Relaxed structures: YPtSi2

One point defect at a time was put into YPtSi2: Pt-on-Si antisite (3-fold site); Si vacancy (4-fold site). The perfect cell has 32 atoms. Its lattice was held, and the atoms relaxed.

YPtSi2 (P21/m), relaxed in r2SCAN:
{"group": "P2_1/m", "cell": {"a": 4.126, "b": 4.155, "c": 8.678, "beta": 103.75}, "sites": [["Pt", "2e", 0.3245, 0.25, 0.6492], ["Si", "2e", 0.2507, 0.75, 0.5015], ["Si", "2e", 0.4652, 0.25, 0.9306], ["Y", "2e", 0.1019, 0.25, 0.204]]}

YPtSi2 (P21/m), relaxed in PBEsol:
{"group": "P2_1/m", "cell": {"a": 4.097, "b": 4.148, "c": 8.609, "beta": 103.76}, "sites": [["Pt", "2e", 0.3245, 0.25, 0.6493], ["Si", "2e", 0.2512, 0.75, 0.5022], ["Si", "2e", 0.4655, 0.25, 0.9312], ["Y", "2e", 0.1021, 0.25, 0.2041]]}

YPtSi2 (P21/m), relaxed in r2SCAN+SOC:
{"group": "P2_1/m", "cell": {"a": 4.12, "b": 4.155, "c": 8.673, "beta": 103.73}, "sites": [["Pt", "2e", 0.3247, 0.25, 0.6492], ["Si", "2e", 0.2506, 0.75, 0.5017], ["Si", "2e", 0.4653, 0.25, 0.9304], ["Y", "2e", 0.1023, 0.25, 0.2045]]}

A neutral Pt-on-Si antisite (3-fold site) in YPtSi2 (P21/m), 32-atom cell, relaxed in r2SCAN:
32
Lattice="0 0 -8.3098 -8.2514 0.0003 4.1549 -2.0632 8.4291 4.1549" pbc="T T T"
Y -4.137 1.747 -5.194
Si -1.99 4.201 -5.194
Y -2.075 6.673 -3.156
Si -6.177 0.581 -3.119
Si -2.074 0.601 -3.12
Pt -6.204 2.948 -3.1
Pt -2.05 2.98 -3.117
Si -4.133 4.204 -3.059
Y -8.242 1.732 -1.039
Y -4.136 1.721 -1.039
Si -6.168 4.21 -1.039
Si -2.083 4.208 -1.039
Pt -8.21 5.5 -1.039
Pt -4.127 5.519 -1.039
Si -8.24 7.861 -1.039
Si -4.125 7.88 -1.039
Si -6.177 0.581 1.041
Si -2.074 0.601 1.042
Pt -6.204 2.948 1.023
Pt -2.05 2.98 1.04
Si -8.245 4.243 1.037
Si -4.133 4.204 0.982
Y -6.172 6.676 1.079
Y -2.075 6.673 1.079
Y -8.252 1.745 3.116
Si -6.256 4.172 3.116
Pt -4.132 5.262 3.116
Pt -8.275 5.494 3.116
Si -8.279 7.856 3.116
Pt -4.119 7.952 3.116
Si -8.245 4.243 5.195
Y -6.172 6.676 5.153

A neutral Pt-on-Si antisite (3-fold site) in YPtSi2 (P21/m), 32-atom cell, relaxed in PBEsol:
32
Lattice="0 0 -8.2952 -8.1939 0.0002 4.1476 -2.0487 8.3615 4.1476" pbc="T T T"
Y -4.107 1.725 -5.184
Si -1.984 4.164 -5.184
Si -6.131 0.569 -3.112
Si -2.061 0.593 -3.109
Pt -6.16 2.923 -3.095
Pt -2.037 2.956 -3.112
Si -4.104 4.174 -3.059
Y -2.057 6.619 -3.148
Y -8.186 1.718 -1.037
Y -4.111 1.711 -1.037
Si -6.126 4.172 -1.037
Si -2.067 4.172 -1.037
Pt -8.156 5.455 -1.037
Pt -4.098 5.477 -1.037
Si -8.184 7.804 -1.037
Si -4.095 7.825 -1.037
Si -6.131 0.569 1.038
Si -2.061 0.593 1.035
Pt -6.16 2.923 1.021
Pt -2.037 2.956 1.039
Si -8.187 4.211 1.035
Si -4.104 4.174 0.985
Y -6.132 6.621 1.075
Y -2.057 6.619 1.074
Y -8.19 1.731 3.111
Si -6.205 4.131 3.111
Pt -4.104 5.236 3.111
Pt -8.213 5.449 3.111
Si -8.226 7.799 3.111
Pt -4.09 7.884 3.111
Y -6.132 6.621 5.147
Si -8.187 4.211 5.186

A neutral Pt-on-Si antisite (3-fold site) in YPtSi2 (P21/m), 32-atom cell, relaxed in r2SCAN+SOC:
32
Lattice="0 0 -8.3103 -8.2397 0.0009 4.1551 -2.0608 8.4253 4.1551" pbc="T T T"
Y -4.13 1.752 -5.194
Si -1.991 4.198 -5.194
Y -2.075 6.669 -3.159
Si -6.17 0.581 -3.119
Si -2.071 0.602 -3.117
Pt -6.196 2.945 -3.1
Pt -2.047 2.98 -3.117
Si -4.128 4.201 -3.062
Y -8.232 1.735 -1.039
Y -4.129 1.724 -1.039
Si -6.162 4.208 -1.039
Si -2.078 4.207 -1.039
Pt -8.201 5.498 -1.039
Pt -4.122 5.513 -1.039
Si -8.223 7.855 -1.039
Si -4.119 7.874 -1.039
Si -6.17 0.581 1.041
Si -2.071 0.602 1.039
Pt -6.196 2.945 1.022
Pt -2.047 2.98 1.04
Si -8.233 4.242 1.037
Si -4.128 4.201 0.984
Y -6.161 6.673 1.082
Y -2.075 6.669 1.081
Y -8.242 1.745 3.116
Si -6.245 4.168 3.116
Pt -4.127 5.264 3.116
Pt -8.261 5.492 3.116
Si -8.271 7.851 3.116
Pt -4.113 7.947 3.116
Si -8.233 4.242 5.195
Y -6.161 6.673 5.151

A neutral Si vacancy (4-fold site) in YPtSi2 (P21/m), 32-atom cell, relaxed in r2SCAN:
31
Lattice="0 0 -8.3098 -8.2514 0.0003 4.1549 -2.0632 8.4291 4.1549" pbc="T T T"
Y -4.136 1.751 -5.194
Si -2.068 4.172 -5.194
Si -6.189 0.604 -3.143
Si -2.056 0.582 -3.112
Pt -6.188 2.959 -3.084
Pt -2.063 2.952 -3.11
Si -4.161 4.226 -3.147
Y -2.068 6.697 -3.12
Y -8.252 1.731 -1.039
Y -4.125 1.739 -1.039
Si -2.051 4.185 -1.039
Si -6.185 4.256 -1.039
Pt -8.29 5.452 -1.039
Pt -4.083 5.471 -1.039
Si -8.249 7.823 -1.039
Si -4.141 7.844 -1.039
Si -2.056 0.582 1.035
Pt -6.188 2.959 1.007
Pt -2.063 2.952 1.033
Y -6.188 6.686 1.029
Y -2.068 6.697 1.043
Si -6.189 0.604 1.066
Si -8.215 4.227 1.088
Si -4.161 4.226 1.07
Y -8.237 1.735 3.116
Pt -8.272 5.504 3.116
Pt -4.115 5.464 3.116
Si -4.176 7.823 3.116
Si -8.206 7.864 3.116
Si -8.215 4.227 5.144
Y -6.188 6.686 5.204

A neutral Si vacancy (4-fold site) in YPtSi2 (P21/m), 32-atom cell, relaxed in PBEsol:
31
Lattice="0 0 -8.2952 -8.1939 0.0002 4.1476 -2.0487 8.3615 4.1476" pbc="T T T"
Y -4.103 1.725 -5.184
Si -2.075 4.141 -5.184
Si -6.147 0.599 -3.135
Si -2.041 0.572 -3.105
Pt -6.146 2.946 -3.101
Pt -2.047 2.93 -3.105
Si -4.127 4.194 -3.136
Y -2.053 6.641 -3.116
Y -8.189 1.719 -1.037
Y -4.098 1.733 -1.037
Si -6.141 4.212 -1.037
Si -2.016 4.156 -1.037
Pt -8.238 5.404 -1.037
Pt -4.05 5.425 -1.037
Si -8.195 7.763 -1.037
Si -4.107 7.786 -1.037
Si -2.041 0.572 1.031
Pt -6.146 2.946 1.027
Pt -2.047 2.93 1.031
Y -6.146 6.645 1.015
Y -2.053 6.641 1.042
Si -6.147 0.599 1.062
Si -8.163 4.197 1.082
Si -4.127 4.194 1.062
Y -8.185 1.704 3.111
Pt -4.128 5.405 3.111
Pt -8.175 5.451 3.111
Si -8.144 7.805 3.111
Si -4.154 7.757 3.111
Si -8.163 4.197 5.139
Y -6.146 6.645 5.206

A neutral Si vacancy (4-fold site) in YPtSi2 (P21/m), 32-atom cell, relaxed in r2SCAN+SOC:
31
Lattice="0 0 -8.3103 -8.2397 0.0009 4.1551 -2.0608 8.4253 4.1551" pbc="T T T"
Y -4.132 1.754 -5.194
Si -2.065 4.17 -5.194
Si -6.182 0.605 -3.142
Si -2.053 0.584 -3.113
Pt -6.18 2.956 -3.083
Pt -2.059 2.951 -3.111
Si -4.155 4.225 -3.149
Y -2.065 6.691 -3.119
Y -8.241 1.733 -1.039
Y -4.118 1.744 -1.039
Si -2.048 4.182 -1.039
Si -6.177 4.251 -1.039
Pt -8.277 5.452 -1.039
Pt -4.08 5.468 -1.039
Si -8.236 7.821 -1.039
Si -4.137 7.838 -1.039
Si -2.053 0.584 1.035
Pt -6.18 2.956 1.006
Pt -2.059 2.951 1.034
Y -6.18 6.68 1.031
Y -2.065 6.691 1.041
Si -6.182 0.605 1.064
Si -8.205 4.227 1.087
Si -4.155 4.225 1.072
Y -8.224 1.74 3.116
Pt -8.26 5.501 3.116
Pt -4.108 5.464 3.116
Si -4.17 7.818 3.116
Si -8.194 7.857 3.116
Si -8.205 4.227 5.146
Y -6.18 6.68 5.202
